Relaxed structures from a DFT study of interstitial C in As2Se3 (C2/m)

They can include metastable forms and reference structures, such as a clean host or a free molecule. Learned potentials proposed many of the starting structures, and made any amorphous part.

A periodic cell (As40CSe60, charge +2), relaxed in r2SCAN+rVV10:
101
Lattice="-13.6814 0 -0.0324 -6.0329 9.333 -9.487 -6.0329 -9.333 -9.487" pbc="T T T"
Se -13.901 0.019 -18.671
As -16.226 0.089 -17.749
Se -11.893 -1.804 -16.234
Se -18.729 0.097 -16.247
Se -11.845 1.901 -16.213
Se -15.487 1.936 -15.885
Se -22.323 -0.01 -15.831
Se -15.476 -1.922 -15.705
As -17.746 1.975 -15.003
As -10.915 -3.688 -14.881
As -10.838 3.786 -14.877
As -17.761 -1.636 -14.767
As -10.856 0.045 -14.81
As -14.474 -0.367 -14.085
As -14.179 -3.92 -13.628
As -20.925 -1.868 -13.609
As -20.92 1.881 -13.645
As -13.882 3.781 -13.35
Se -16.698 -0.173 -13.066
Se -9.49 -5.579 -12.667
Se -9.495 -1.859 -12.683
Se -9.468 1.87 -12.707
Se -9.475 5.61 -12.679
Se -16.422 -3.798 -12.601
Se -13.216 -1.939 -12.548
Se -16.144 3.549 -12.38
Se -19.929 -0.006 -12.264
Se -19.915 3.733 -12.265
Se -13.126 -5.663 -12.205
Se -19.941 -3.72 -12.226
Se -13.036 5.746 -12.123
Se -12.773 2.097 -11.985
As -14.792 0.997 -11.188
As -8.717 -7.452 -10.862
As -15.682 -2.117 -10.887
As -15.599 -5.676 -10.77
As -8.727 -3.726 -10.837
As -8.733 0.014 -10.827
As -8.635 3.798 -10.782
As -8.714 7.424 -10.778
As -15.578 5.817 -10.73
C -15.792 2.608 -10.647
Se -17.566 1.938 -10.057
Se -11.072 -7.496 -9.854
Se -11.071 -3.703 -9.881
Se -17.928 5.678 -9.864
Se -17.942 -5.61 -9.787
Se -17.91 -1.889 -9.831
Se -11.038 -0.008 -9.843
Se -11.029 3.781 -9.83
Se -11.098 7.456 -9.823
Se -14.713 -3.73 -9.255
Se -14.817 3.681 -9.262
Se -14.723 -7.47 -9.157
Se -7.863 -5.592 -9.214
Se -7.855 -1.86 -9.193
Se -7.824 1.877 -9.171
Se -7.829 5.622 -9.239
Se -14.736 7.536 -9.114
Se -14.47 -0.001 -9.008
As -10.428 5.534 -8.257
As -17.084 -7.435 -8.153
As -10.201 -5.558 -8.25
As -17.093 -3.723 -8.183
As -10.167 -1.888 -8.231
As -16.872 0.082 -8.234
As -10.139 1.84 -8.155
As -17.108 7.582 -8.19
As -17.11 3.886 -8.139
Se -12.745 5.367 -7.099
Se -12.708 -5.531 -6.929
Se -5.783 -3.691 -6.792
Se -12.675 -1.892 -6.783
Se -5.774 0.036 -6.805
Se -12.68 1.758 -6.813
Se -5.862 3.775 -6.765
Se -16.227 -1.831 -6.373
Se -16.282 1.93 -6.369
Se -16.313 5.609 -6.397
Se -16.253 -5.577 -6.348
Se -9.449 -3.774 -6.347
Se -9.42 -0.023 -6.347
Se -9.519 3.7 -6.31
As -11.826 3.73 -5.558
As -11.708 -3.753 -5.484
As -4.772 -1.782 -5.408
As -11.673 -0.028 -5.422
As -4.825 1.876 -5.39
As -14.942 0.006 -4.17
As -14.891 -3.715 -4.133
As -8.039 -1.852 -4.096
As -8.092 1.839 -4.123
As -14.884 3.742 -4.111
Se -10.298 -1.897 -3.184
Se -3.493 0.029 -3.245
Se -10.335 1.854 -3.177
Se -13.929 -1.832 -2.779
Se -13.93 1.871 -2.76
Se -7.084 0.013 -2.749
As -9.585 0.076 -1.336
Se -11.916 0.061 -0.351

A periodic cell (As40CSe60, charge +4), relaxed in r2SCAN+rVV10:
101
Lattice="-13.6814 0 -0.0324 -6.0329 9.333 -9.487 -6.0329 -9.333 -9.487" pbc="T T T"
Se -13.846 0.044 -18.631
As -16.29 0.002 -17.604
Se -11.857 -1.863 -16.411
Se -18.626 0.003 -16.25
Se -11.762 1.824 -16.146
Se -22.258 -0.062 -15.942
Se -15.422 -1.869 -15.798
Se -15.418 1.879 -15.79
As -10.835 -3.612 -14.974
As -10.836 -0.112 -14.972
As -17.642 -1.869 -14.835
As -17.64 1.842 -14.805
As -10.524 3.393 -14.642
As -14.195 -3.803 -13.687
As -14.224 0.066 -13.693
As -20.86 1.859 -13.673
As -14.064 3.778 -13.668
As -21.035 -1.873 -13.603
Se -9.575 -5.62 -12.908
Se -9.571 1.881 -12.92
Se -16.4 -3.782 -12.773
Se -16.414 0.04 -12.758
Se -16.32 3.761 -12.749
Se -9.438 5.605 -12.697
Se -9.598 -1.86 -12.62
Se -13.138 -5.642 -12.301
Se -13.146 1.904 -12.303
Se -19.949 3.669 -12.254
Se -13.054 5.62 -12.276
Se -20.045 -3.736 -12.233
Se -20.035 -0.003 -12.242
Se -13.325 -1.867 -12.104
As -15.575 -5.658 -10.887
As -15.575 1.922 -10.893
As -15.522 5.635 -10.895
As -8.905 -3.688 -10.757
As -15.393 -1.87 -10.754
As -8.881 -0.055 -10.755
As -8.659 7.467 -10.686
As -8.674 -7.423 -10.585
As -8.672 3.688 -10.591
Se -17.87 5.592 -9.951
Se -11.069 -7.482 -9.751
Se -17.891 -5.584 -9.813
Se -11.207 -3.775 -9.773
Se -11.195 0.034 -9.788
Se -17.891 1.856 -9.812
Se -11.07 3.746 -9.755
Se -11.024 7.466 -9.788
Se -18.238 -1.861 -9.372
Se -14.68 -7.467 -9.256
Se -8.039 -1.876 -9.285
Se -14.684 3.737 -9.259
Se -14.655 -3.753 -9.238
Se -14.666 0.016 -9.249
Se -7.812 5.559 -9.152
Se -14.661 7.468 -9.245
Se -7.875 -5.567 -9.122
Se -7.872 1.842 -9.112
As -16.997 -7.571 -8.284
As -17.002 3.845 -8.287
As -17 7.47 -8.295
As -10.282 -5.586 -8.119
As -17.001 -3.94 -8.137
As -10.429 -1.859 -8.134
As -17.002 0.216 -8.139
As -10.273 1.855 -8.123
As -10.258 5.596 -8.123
C -5.445 -1.86 -7.662
Se -5.816 -3.472 -6.844
Se -12.672 -1.862 -6.771
Se -5.815 -0.254 -6.832
Se -12.59 5.598 -6.769
Se -12.618 -5.612 -6.744
Se -12.619 1.88 -6.749
Se -5.734 3.782 -6.651
Se -16.229 5.663 -6.452
Se -16.1 -5.703 -6.406
Se -9.447 -3.692 -6.381
Se -9.446 -0.042 -6.385
Se -16.1 1.974 -6.403
Se -9.389 3.714 -6.311
Se -16.026 -1.866 -6.162
As -11.654 -3.741 -5.372
As -11.654 0.023 -5.375
As -11.604 3.758 -5.321
As -4.488 2.21 -5.162
As -4.255 -1.866 -4.725
As -14.814 -3.713 -4.185
As -7.986 -1.869 -4.176
As -14.814 -0.028 -4.188
As -8.036 1.821 -4.182
As -14.838 3.73 -4.178
Se -10.291 1.842 -3.262
Se -10.241 -1.865 -3.246
Se -3.41 -0.008 -3.224
Se -13.846 -1.868 -2.799
Se -7.023 -0.017 -2.79
Se -13.914 1.929 -2.766
As -9.49 -0.037 -1.406
Se -11.835 0.007 -0.459

A periodic cell (As20CSe30, charge +4), relaxed in r2SCAN+rVV10:
51
Lattice="-0.8078 0 9.4708 6.8407 -9.333 0.0162 6.8407 9.333 0.0162" pbc="T T T"
Se 5.049 -5.573 0.269
Se 5.047 -1.887 0.271
Se 11.879 0.072 0.314
Se 5.032 1.796 0.297
Se 4.931 5.599 0.6
As 8.648 -3.734 0.934
As 2.695 -1.934 1.34
As 2.739 1.66 1.347
As 9.588 0.207 1.365
As 9.536 3.802 1.357
C 10.337 -3.736 1.958
Se 7.149 3.734 2.728
Se 7.148 7.465 2.731
Se 7.11 -3.731 2.826
Se 7.153 -7.433 2.856
Se 7.159 -0.035 2.856
Se 3.603 3.922 3.043
Se 10.448 -2.061 3.06
Se 3.498 -3.732 3.168
Se 3.509 0.053 3.184
Se 10.351 1.815 3.205
As 1.262 -0.042 4.116
As 8.101 1.909 4.131
As 8.107 5.599 4.12
As 8.239 -5.668 4.194
As 8.243 -1.802 4.191
As 4.872 -5.603 5.421
As 4.87 -1.86 5.421
As 11.874 -0.037 5.542
As 5.036 1.904 5.523
As 5.01 5.599 5.597
Se 2.617 -1.844 6.234
Se 9.553 -0.088 6.214
Se 2.714 1.958 6.192
Se 9.58 -3.732 6.318
Se 9.462 3.712 6.254
Se 5.859 -7.448 6.837
Se 5.815 -3.732 6.762
Se 5.857 -0.018 6.838
Se 5.858 3.717 7.018
Se 5.853 7.479 7.023
As 3.358 -3.734 8.115
As 10.183 -1.808 8.198
As 3.391 -0.083 8.207
As 10.236 1.949 8.225
As 3.344 3.675 8.184
Se 7.682 -5.683 9.068
Se 7.678 -1.783 9.077
Se 1.025 -0.021 9.206
Se 7.87 1.886 9.224
Se 7.87 5.598 9.226

A periodic cell (As40CSe60, charge +4), relaxed in r2SCAN+rVV10:
101
Lattice="-13.6814 0 -0.0324 -6.0329 9.333 -9.487 -6.0329 -9.333 -9.487" pbc="T T T"
Se -13.839 0.033 -18.596
As -16.184 -0.02 -17.587
Se -11.777 -1.877 -16.257
Se -18.617 -0.02 -16.207
Se -11.718 1.855 -16.092
Se -22.196 -0.003 -15.884
Se -15.389 -1.888 -15.783
Se -15.374 1.828 -15.744
As -10.809 -3.736 -14.875
As -17.628 -1.884 -14.843
As -10.753 -0.066 -14.831
As -17.613 1.843 -14.831
As -10.626 3.594 -14.68
As -20.942 -1.868 -13.616
As -14.036 -0.008 -13.574
As -20.778 1.919 -13.625
As -14.058 3.725 -13.645
As -14.04 -3.737 -13.546
Se -9.459 1.957 -12.921
Se -9.495 -5.607 -12.681
Se -9.494 -1.865 -12.685
Se -16.288 3.725 -12.697
Se -16.265 -3.738 -12.641
Se -16.271 -0.055 -12.604
Se -9.383 5.602 -12.608
Se -19.937 0.043 -12.267
Se -13.05 5.605 -12.28
Se -19.963 -3.74 -12.233
Se -13.055 1.877 -12.222
Se -19.841 3.712 -12.15
Se -13.077 -5.608 -12.123
Se -13.086 -1.866 -12.122
As -8.765 -3.742 -10.857
As -15.476 5.601 -10.864
As -15.502 -5.662 -10.807
As -15.507 -1.815 -10.813
As -15.461 1.927 -10.811
As -8.717 -7.455 -10.675
As -8.725 -0.014 -10.682
As -8.69 3.758 -10.713
As -8.689 7.442 -10.71
Se -18.005 -5.673 -9.93
Se -18.011 -1.805 -9.941
Se -17.84 5.601 -9.872
Se -17.846 1.872 -9.839
Se -11.022 3.736 -9.777
Se -11.022 7.475 -9.774
Se -11.053 -7.462 -9.716
Se -11.082 -3.739 -9.728
Se -11.06 -0.011 -9.729
Se -14.635 -7.525 -9.18
Se -7.83 -5.636 -9.237
Se -7.839 -1.83 -9.236
Se -14.639 0.058 -9.188
Se -14.628 3.761 -9.203
Se -7.815 5.601 -9.17
Se -14.626 7.434 -9.199
Se -7.812 1.837 -9.115
Se -14.749 -3.731 -8.807
As -17.934 -3.734 -8.574
As -16.949 -7.655 -8.19
As -16.955 0.194 -8.202
As -16.984 3.798 -8.229
As -16.978 7.402 -8.226
As -10.211 -5.598 -8.133
As -10.211 -1.859 -8.131
As -10.154 1.89 -8.11
As -10.212 5.606 -8.132
C -16.249 -3.731 -7.539
Se -5.843 -3.739 -6.838
Se -5.751 3.745 -6.777
Se -12.591 5.601 -6.762
Se -12.543 -5.615 -6.719
Se -12.555 -1.848 -6.721
Se -12.594 1.887 -6.731
Se -5.692 0.009 -6.606
Se -16.117 -5.413 -6.454
Se -16.121 -2.049 -6.458
Se -16.168 1.866 -6.405
Se -16.204 5.599 -6.373
Se -9.326 -3.729 -6.304
Se -9.351 0.04 -6.267
Se -9.367 3.749 -6.303
As -11.592 0.026 -5.354
As -4.728 1.933 -5.355
As -11.607 3.749 -5.36
As -11.532 -3.727 -5.324
As -4.593 -1.725 -5.192
As -8.025 -1.851 -4.156
As -14.746 -0.054 -4.138
As -7.999 1.874 -4.08
As -14.911 3.726 -4.127
As -14.752 -3.733 -4.003
Se -3.429 -0.087 -3.437
Se -10.257 -1.851 -3.206
Se -10.235 1.915 -3.113
Se -13.903 1.819 -2.777
Se -13.808 -1.845 -2.664
Se -7.017 -0.009 -2.73
As -9.429 -0.06 -1.319
Se -11.81 0.001 -0.343

A periodic cell (As20CSe30, charge +4), relaxed in r2SCAN+rVV10:
51
Lattice="-0.8078 0 9.4708 6.8407 -9.333 0.0162 6.8407 9.333 0.0162" pbc="T T T"
Se 5.116 -5.608 0.328
Se 5.041 1.942 0.307
Se 4.898 5.653 0.295
Se 5.154 -1.891 0.372
Se 11.797 -0.037 0.372
As 9.345 -3.774 0.93
As 2.659 1.776 1.142
As 2.821 -1.888 1.311
As 9.436 0.156 1.316
As 9.57 3.844 1.349
Se 6.943 -7.694 2.485
Se 7.118 3.849 2.604
Se 7.09 7.4 2.573
Se 7.058 0.214 2.96
Se 3.448 -3.722 3.238
Se 3.404 0.082 3.223
Se 10.31 1.869 3.15
Se 7.32 -3.966 3.322
Se 9.972 -2.113 3.353
Se 3.201 3.819 3.38
As 1.112 -0.104 3.937
C 9.185 -3.822 3.998
As 7.988 5.655 4.04
As 8.085 2.134 4.089
As 7.736 -6.206 4.181
As 8.025 -1.24 4.662
As 11.653 -0.019 5.336
As 4.849 -5.606 5.45
As 4.901 -1.921 5.41
As 4.912 1.846 5.384
As 5.005 5.585 5.428
Se 9.397 -3.754 6.018
Se 9.345 0.167 6.199
Se 2.686 -1.851 6.352
Se 2.696 1.777 6.352
Se 9.468 3.779 6.391
Se 5.897 -0.011 6.733
Se 5.75 -7.592 6.752
Se 5.857 -3.778 6.791
Se 5.859 3.743 6.801
Se 5.784 7.483 6.759
As 3.479 -0.079 8.134
As 3.397 3.566 8.08
As 3.468 -3.667 8.189
As 10.209 -1.792 8.285
As 10.219 2.046 8.265
Se 7.843 -5.708 8.942
Se 7.797 -1.85 9.063
Se 1.115 -0.049 9.108
Se 7.835 1.939 9.23
Se 7.948 5.655 9.21

A periodic cell (As40CSe60), relaxed in r2SCAN+rVV10:
101
Lattice="-13.6814 0 -0.0324 -6.0329 9.333 -9.487 -6.0329 -9.333 -9.487" pbc="T T T"
Se -13.863 -0.023 -18.6
As -16.157 0.004 -17.6
Se -11.869 -1.975 -16.344
Se -18.645 0.01 -16.157
Se -11.763 1.944 -16.108
Se -22.254 0.019 -15.8
Se -15.425 1.884 -15.802
Se -15.36 -1.847 -15.695
As -11.003 -3.75 -14.956
As -17.606 -1.837 -14.783
As -17.672 1.902 -14.838
As -10.763 3.827 -14.811
As -10.685 0.164 -14.646
As -14.135 -0.04 -13.719
As -14.117 -3.753 -13.647
As -20.94 -1.882 -13.567
As -13.964 3.773 -13.562
As -20.972 1.841 -13.384
Se -9.683 1.782 -12.83
Se -16.332 -3.728 -12.664
Se -9.534 -1.924 -12.667
Se -16.313 0.04 -12.668
Se -16.231 3.749 -12.694
Se -9.456 5.671 -12.74
Se -9.488 -5.583 -12.566
Se -19.388 4.338 -12.496
Se -13.097 -1.874 -12.329
Se -13.133 -5.627 -12.214
Se -19.924 -3.708 -12.192
Se -13.072 1.883 -12.224
Se -13.024 5.642 -12.19
Se -20.008 -0.108 -12.122
C -20.657 3.182 -11.974
As -15.489 1.93 -10.867
As -15.512 -5.621 -10.791
As -15.528 -1.86 -10.84
As -8.858 -0.099 -10.77
As -8.469 3.634 -10.778
As -8.731 7.488 -10.849
As -8.721 -7.442 -10.719
As -8.755 -3.78 -10.737
As -15.52 5.669 -10.722
Se -17.862 -1.855 -9.883
Se -17.878 1.877 -9.922
Se -11.073 -3.745 -9.784
Se -11.169 -0.012 -9.77
Se -17.869 5.672 -9.831
Se -11.026 7.428 -9.836
Se -11.044 -7.481 -9.742
Se -17.887 -5.548 -9.747
Se -11.293 3.738 -9.629
Se -7.751 5.472 -9.324
Se -14.675 -7.471 -9.154
Se -14.648 -3.738 -9.21
Se -14.692 0.028 -9.193
Se -7.922 1.84 -9.161
Se -7.828 -5.557 -9.117
Se -7.902 -1.781 -9.141
Se -14.706 3.757 -9.085
Se -14.672 7.502 -9.142
As -17.049 0.11 -8.368
As -10.26 5.499 -8.267
As -16.986 -3.757 -8.216
As -10.345 1.931 -8.195
As -17.024 3.79 -8.175
As -17.026 -7.467 -8.139
As -10.192 -5.58 -8.148
As -10.212 -1.835 -8.105
As -17.141 7.479 -8.109
Se -12.61 -5.591 -6.788
Se -5.9 3.671 -6.803
Se -5.746 -3.638 -6.715
Se -12.655 -1.856 -6.716
Se -5.818 -0.017 -6.726
Se -12.564 5.664 -6.719
Se -12.692 1.864 -6.627
Se -16.316 1.936 -6.368
Se -16.184 -5.542 -6.329
Se -9.383 -3.704 -6.341
Se -9.42 -0.01 -6.271
Se -9.418 3.696 -6.298
Se -16.336 5.582 -6.336
Se -16.18 -1.699 -6.239
As -11.616 -3.73 -5.413
As -4.876 1.884 -5.415
As -4.813 -1.813 -5.309
As -11.628 0.012 -5.296
As -11.616 3.75 -5.318
As -15.107 -3.249 -4.504
As -8.053 -1.852 -4.073
As -14.959 0.267 -4.127
As -8.095 1.846 -4.109
As -14.892 3.794 -4.058
Se -10.333 1.869 -3.182
Se -10.292 -1.89 -3.132
Se -3.498 0.099 -3.089
Se -13.949 -1.636 -2.973
Se -7.082 0.008 -2.705
Se -13.886 1.986 -2.68
As -9.534 -0.026 -1.248
Se -11.893 0.04 -0.274

A periodic cell (As20CSe30), relaxed in r2SCAN+rVV10:
51
Lattice="-0.8078 0 9.4708 6.8407 -9.333 0.0162 6.8407 9.333 0.0162" pbc="T T T"
Se 11.927 -0.014 0.35
Se 5.111 1.89 0.322
Se 5.063 5.544 0.283
Se 5.122 -5.589 0.41
Se 5.103 -1.84 0.36
As 2.827 1.903 1.211
As 9.616 -3.731 1.292
As 2.701 -1.873 1.319
As 9.6 -0.022 1.363
As 9.673 3.721 1.398
Se 7.096 6.786 2.462
Se 7.203 -7.084 2.695
Se 7.104 0.007 2.728
Se 7.143 -3.668 2.785
Se 7.18 3.599 2.897
Se 3.553 -3.735 3.305
Se 10.266 -1.873 3.3
Se 2.878 0.091 3.311
C 1.077 0.566 3.259
Se 10.372 1.828 3.316
Se 3.602 3.784 3.321
As 6.378 8.897 3.275
As 8.02 -1.814 4.126
As 8.219 -5.405 4.211
As 8.133 1.757 4.195
As 8.181 5.438 4.237
As 4.848 -5.598 5.416
As 4.783 1.873 5.387
As 4.834 5.599 5.359
As 4.857 -1.863 5.467
As 11.519 0.037 5.574
Se 9.469 -3.705 6.343
Se 2.569 1.848 6.334
Se 2.626 -1.858 6.396
Se 9.478 3.755 6.358
Se 9.302 0.007 6.546
Se 5.893 -3.683 6.731
Se 5.833 3.696 6.679
Se 5.811 -7.451 6.806
Se 5.79 0.018 6.834
Se 5.772 7.493 6.799
As 3.368 3.719 8.067
As 3.437 -3.669 8.201
As 10.274 -1.882 8.198
As 3.458 -0.027 8.207
As 10.262 1.886 8.266
Se 7.918 -5.558 9.1
Se 1.081 0.007 9.23
Se 7.975 5.553 9.185
Se 7.921 -1.88 9.272
Se 7.941 1.897 9.298

A periodic cell (As40CSe60, charge -2), relaxed in r2SCAN+rVV10:
101
Lattice="-13.6814 0 -0.0324 -6.0329 9.333 -9.487 -6.0329 -9.333 -9.487" pbc="T T T"
Se -14.028 -0.075 -18.573
As -16.515 -0.232 -17.526
C -16.288 -1.9 -16.275
Se -11.559 -1.872 -16.289
Se -18.896 0.084 -16.337
Se -11.836 1.831 -16.175
Se -22.196 0.044 -15.762
Se -15.603 1.782 -15.791
Se -14.519 -1.783 -15.566
As -17.765 -1.903 -14.984
As -17.856 1.879 -14.93
As -10.855 3.765 -14.861
As -10.723 -3.769 -14.799
As -10.727 0.025 -14.806
As -14.148 -3.609 -13.811
As -14.133 0.06 -13.691
As -20.949 -1.877 -13.585
As -20.946 1.883 -13.564
As -14.118 3.707 -13.572
Se -16.381 -3.62 -12.913
Se -16.351 0.014 -12.721
Se -16.377 3.742 -12.658
Se -9.561 5.594 -12.663
Se -9.513 -5.613 -12.636
Se -9.487 -1.873 -12.608
Se -9.504 1.874 -12.639
Se -13.105 -1.821 -12.358
Se -13.146 5.632 -12.302
Se -19.944 -3.767 -12.218
Se -19.945 0.013 -12.213
Se -19.967 3.772 -12.199
Se -13.168 -5.754 -12.08
Se -13.139 2.024 -12.069
As -15.463 -5.63 -10.888
As -15.579 -1.827 -10.91
As -15.521 1.903 -10.875
As -15.562 5.619 -10.799
As -8.832 -7.565 -10.684
As -8.75 -3.774 -10.743
As -8.735 0.015 -10.741
As -8.853 3.796 -10.705
As -8.822 7.479 -10.712
Se -11.164 -7.418 -9.852
Se -17.896 -1.866 -9.917
Se -11.171 3.621 -9.874
Se -11.228 7.478 -9.901
Se -17.976 -5.631 -9.782
Se -11.087 -3.726 -9.795
Se -11.075 -0.037 -9.786
Se -17.941 1.896 -9.798
Se -17.887 5.648 -9.756
Se -14.578 7.5 -9.294
Se -14.736 -7.389 -9.226
Se -14.706 -3.738 -9.245
Se -14.711 -0.025 -9.243
Se -14.706 3.721 -9.176
Se -7.927 -5.652 -9.099
Se -7.867 -1.872 -9.125
Se -7.918 1.921 -9.131
Se -8.029 5.676 -9.046
As -17.034 -3.757 -8.274
As -17.085 -7.401 -8.24
As -10.297 -5.678 -8.238
As -17.044 0.011 -8.243
As -10.297 1.939 -8.234
As -17.038 3.698 -8.218
As -10.199 -1.867 -8.122
As -16.924 7.472 -8.116
As -10.423 5.807 -8.039
Se -12.752 -5.564 -6.784
Se -12.683 -1.862 -6.775
Se -5.825 -0.001 -6.771
Se -5.842 -3.732 -6.746
Se -12.702 1.857 -6.724
Se -5.797 3.754 -6.699
Se -12.853 5.531 -6.7
Se -16.283 -5.578 -6.354
Se -16.27 -1.863 -6.351
Se -16.273 1.832 -6.359
Se -9.483 -3.769 -6.275
Se -9.456 0.014 -6.295
Se -9.501 3.826 -6.342
Se -16.168 5.55 -6.279
As -11.721 -3.733 -5.403
As -4.805 -1.873 -5.402
As -11.68 0.009 -5.379
As -4.827 1.843 -5.393
As -11.694 3.726 -5.335
As -8.158 -1.875 -4.198
As -14.951 -3.731 -4.077
As -14.942 -0.01 -4.061
As -8.07 1.905 -4.101
As -14.92 3.694 -4.075
Se -10.343 1.87 -3.242
Se -10.361 -1.871 -3.138
Se -3.512 0.008 -3.149
Se -7.121 -0.041 -2.843
Se -13.989 -1.873 -2.667
Se -13.926 1.827 -2.697
As -9.544 -0.053 -1.345
Se -11.861 -0.06 -0.284

A periodic cell (As20CSe30, charge -1, atomic moments summing to 0.6 μB), relaxed in r2SCAN+rVV10:
51
Lattice="-0.8078 0 9.4708 6.8407 -9.333 0.0162 6.8407 9.333 0.0162" pbc="T T T"
Se 5.028 -5.496 0.304
Se 4.969 -1.669 0.272
Se 11.888 -0.045 0.322
Se 5.003 5.434 0.258
As 9.542 -3.799 1.235
As 2.658 -1.786 1.237
Se 5.264 1.859 1.154
As 9.565 -0.019 1.35
As 9.535 3.773 1.355
As 2.569 1.873 1.575
Se 7.076 -7.441 2.726
Se 7.126 3.754 2.749
Se 7.086 -3.587 2.811
Se 7.138 -0.019 2.759
Se 7.072 7.366 2.825
Se 3.568 -3.737 3.127
Se 10.437 -1.829 3.172
Se 3.309 -0.023 3.244
Se 10.343 1.886 3.172
Se 3.313 3.787 3.245
As 8.084 1.878 4.046
As 7.922 -5.465 4.163
As 8.261 -1.844 4.218
As 1.093 -0.116 4.177
As 8.249 5.605 4.221
As 4.788 1.874 5.234
As 4.764 -1.871 5.305
As 4.781 5.625 5.314
As 4.866 -5.573 5.425
As 11.707 0.001 5.421
Se 2.484 -1.914 6.109
Se 2.513 1.884 6.07
Se 9.362 -3.657 6.159
Se 9.49 0.031 6.34
Se 9.474 3.732 6.329
Se 5.719 0.032 6.635
Se 5.74 3.701 6.639
Se 5.876 -7.444 6.748
Se 5.81 -3.644 6.727
Se 5.836 7.417 6.714
As 3.297 3.512 8.048
As 3.265 0.202 8.062
As 3.336 -3.678 8.186
As 10.204 -1.913 8.189
As 10.211 1.875 8.216
C 3.859 1.853 8.908
Se 7.893 -1.856 9.142
Se 0.944 0.092 9.25
Se 7.917 1.863 9.156
Se 7.855 5.609 9.154
Se 7.814 -5.655 9.258

A periodic cell (As20CSe30, charge +1, atomic moments summing to 0.6 μB), relaxed in r2SCAN+rVV10:
51
Lattice="-0.8078 0 9.4708 6.8407 -9.333 0.0162 6.8407 9.333 0.0162" pbc="T T T"
C 2.602 0 0.055
Se 5.015 -5.621 0.343
Se 5.017 5.624 0.341
Se 5.225 -1.899 0.368
Se 11.783 -0.002 0.368
Se 5.227 1.904 0.367
As 2.91 -1.7 1.242
As 2.909 1.705 1.241
As 9.44 0.001 1.278
As 9.566 -3.761 1.363
As 9.565 3.765 1.366
Se 7.156 -7.507 2.61
Se 7.15 7.508 2.615
Se 7.046 -3.797 2.748
Se 7.044 3.796 2.749
Se 7.014 0.002 2.751
Se 10.221 -1.877 3.212
Se 10.22 1.875 3.21
Se 3.466 -3.71 3.307
Se 3.495 -0.001 3.323
Se 3.467 3.71 3.307
As 1.169 0.001 4.01
As 8.027 -5.674 4.074
As 7.988 -1.893 4.087
As 7.988 1.892 4.088
As 8.024 5.673 4.076
As 4.639 -5.55 5.266
As 4.638 5.551 5.267
As 11.63 0.001 5.422
As 4.794 -1.875 5.455
As 4.792 1.876 5.453
Se 9.392 0 6.322
Se 9.317 -3.799 6.369
Se 9.318 3.798 6.37
Se 2.603 -1.792 6.462
Se 2.602 1.794 6.463
Se 5.725 -7.41 6.698
Se 5.77 -3.793 6.676
Se 5.77 3.792 6.676
Se 5.726 7.41 6.696
Se 5.786 0.001 6.862
As 3.343 -3.75 8.136
As 3.346 3.75 8.135
As 10.192 -1.885 8.187
As 10.193 1.885 8.189
As 3.592 0.001 8.36
Se 0.319 0 8.485
Se 7.925 -5.738 9.214
Se 7.839 -1.92 9.203
Se 7.84 1.914 9.204
Se 7.924 5.737 9.215

A periodic cell (As20CSe30, atomic moments summing to 1.3 μB), relaxed in r2SCAN+rVV10:
51
Lattice="-0.8078 0 9.4708 6.8407 -9.333 0.0162 6.8407 9.333 0.0162" pbc="T T T"
Se 5.078 5.406 0.134
Se 11.82 -0.047 0.348
Se 4.937 1.79 0.307
Se 4.955 -5.644 0.379
Se 4.981 -1.895 0.364
As 9.534 -3.899 1.25
As 9.51 -0.025 1.304
As 2.581 1.863 1.292
As 9.454 3.695 1.341
As 2.666 -1.887 1.399
Se 7.177 -3.73 2.723
Se 7.009 3.702 2.723
Se 7.062 7.414 2.711
Se 7.07 -7.494 2.799
Se 7.036 -0.071 2.767
Se 3.433 -3.783 3.16
Se 10.346 -1.795 3.224
Se 3.434 -0.064 3.199
Se 10.193 1.855 3.172
Se 3.466 3.66 3.178
As 8.095 -5.627 4.108
As 8.108 -1.881 4.109
As 1.23 -0.044 4.109
As 7.96 1.83 4.079
As 8.052 5.562 4.052
As 4.838 5.99 5.174
As 11.606 0.184 5.397
As 4.95 -5.567 5.498
As 4.858 -1.936 5.507
As 4.774 1.791 5.634
Se 9.581 -3.782 6.237
Se 2.578 -1.963 6.291
Se 9.378 0.008 6.335
Se 2.459 1.696 6.256
Se 9.524 3.703 6.272
Se 6.321 4.403 6.591
Se 5.802 7.689 6.642
Se 5.816 -7.439 6.857
Se 5.859 -3.757 6.884
Se 5.746 -0.155 6.911
C 5.075 3.158 6.962
As 3.501 3.56 8.044
As 10.167 -1.918 8.156
As 3.241 -0.118 8.228
As 10.142 1.859 8.211
As 3.288 -3.782 8.251
Se 7.882 -1.961 9.135
Se 0.914 -0.064 9.21
Se 7.804 1.82 9.179
Se 7.809 5.59 9.205
Se 7.674 -5.642 9.326

A periodic cell (As20CSe30, charge +2), relaxed in r2SCAN+rVV10:
51
Lattice="-0.8078 0 9.4708 6.8407 -9.333 0.0162 6.8407 9.333 0.0162" pbc="T T T"
Se 5.133 -5.649 0.279
Se 11.973 0.042 0.29
Se 5.014 5.608 0.348
Se 5.025 -1.889 0.352
Se 4.77 1.87 0.674
As 1.413 1.864 0.786
As 9.482 -3.611 1.32
As 2.605 -1.976 1.333
As 9.599 0.047 1.355
As 9.585 3.689 1.371
C 3.182 1.878 1.83
Se 7.204 -0.004 2.734
Se 7.196 3.715 2.717
Se 7.089 -3.75 2.774
Se 7.119 7.501 2.788
Se 3.417 0.241 2.965
Se 3.403 3.513 2.975
Se 3.458 -3.577 3.204
Se 10.327 -2.038 3.199
Se 10.383 1.861 3.261
Se 6.923 -7.452 3.364
As 8.084 -1.892 4.095
As 8.154 1.868 4.134
As 8.037 5.642 4.08
As 8.148 -5.551 4.266
As 1.403 0.098 4.36
As 5.049 1.848 5.437
As 4.873 -5.567 5.454
As 5.061 -1.825 5.488
As 11.743 -0.045 5.472
As 5.061 5.532 5.495
Se 2.73 1.852 6.142
Se 2.795 -1.808 6.337
Se 9.513 -0.065 6.276
Se 9.499 3.785 6.292
Se 9.64 -3.807 6.353
Se 5.795 -7.472 6.835
Se 5.909 -3.7 6.84
Se 6.033 0.034 6.823
Se 6.022 3.66 6.83
Se 5.912 7.415 6.846
As 3.443 -3.761 8.238
As 10.27 -1.828 8.212
As 3.423 -0.091 8.223
As 10.274 1.878 8.179
As 3.42 3.803 8.257
Se 7.875 -5.506 8.886
Se 1.039 -0.113 8.882
Se 7.902 -1.783 9.191
Se 7.897 5.517 9.209
Se 7.88 1.866 9.319
